Computed properties of Au3CuSb4 (P2/m)

Au3CuSb4 was modelled from Au3CuSn4 (P2/m; itself made from AuSn by substitution) by replacing Sn by Sb.

Structure relaxed by r2SCAN in the program VASP. Relaxed separately: PBE (GPAW) and the machine-learned potential PET-OMAD-S.

Computing times, on virtual CPUs of a shared server
Method | k-points | One run
r2SCAN (VASP) | 7×9×5 | not given
r2SCAN (GPAW) | 7×9×5 | 5.3 min on 8 CPUs
PBE (GPAW) | 7×9×5 | 2.8 min on 8 CPUs
r2SCAN+rVV10 (VASP) | 7×9×5 | not given
PET-OMAD-S | n/a | under 1 s on 1 CPU
One run is the wall time to compute the 8-atom cell from scratch, at fixed geometry with those k-points, plus any analysis of its bands, orbitals and charges, which differs between methods.

The density of states is a broadened average over interpolated bands, and can be 20% or more from the value at the Fermi level itself.

data_Au3CuSb4
_symmetry_space_group_name_H-M 'P2/m'
_symmetry_Int_Tables_number 10
_cell_length_a 5.479
_cell_length_b 4.351
_cell_length_c 7.594
_cell_angle_alpha 90
_cell_angle_beta 91.45
_cell_angle_gamma 90
loop_
_atom_site_label
_atom_site_fract_x
_atom_site_fract_y
_atom_site_fract_z
Cu1 0.5 0 0.5
Sb1 0.2727 0.5 0.6573
Sb2 0.2566 0 0.179
Au1 0 0 0.5
Au2 0.5 0.5 0
Au3 0 0.5 0

Property | Method and value
Formation energy (eV/atom) | r2SCAN gives 0.010, PBE gives −0.026, PET-OMAD-S gives −0.023
Volume per atom (Å³) | r2SCAN gives 22.62, PBE gives 23.26, PET-OMAD-S gives 22.09
Bulk modulus (GPa) | PET-OMAD-S gives 92
Density of states within 0.4 eV of E_F (states/eV per atom) | r2SCAN gives 0.41, PBE gives 0.44

It has no band gap in r2SCAN, and the states at the Fermi level are mainly Sb p and Au d.

At 0 K, PET-OMAD-S finds no imaginary vibration in a supercell of 32 atoms.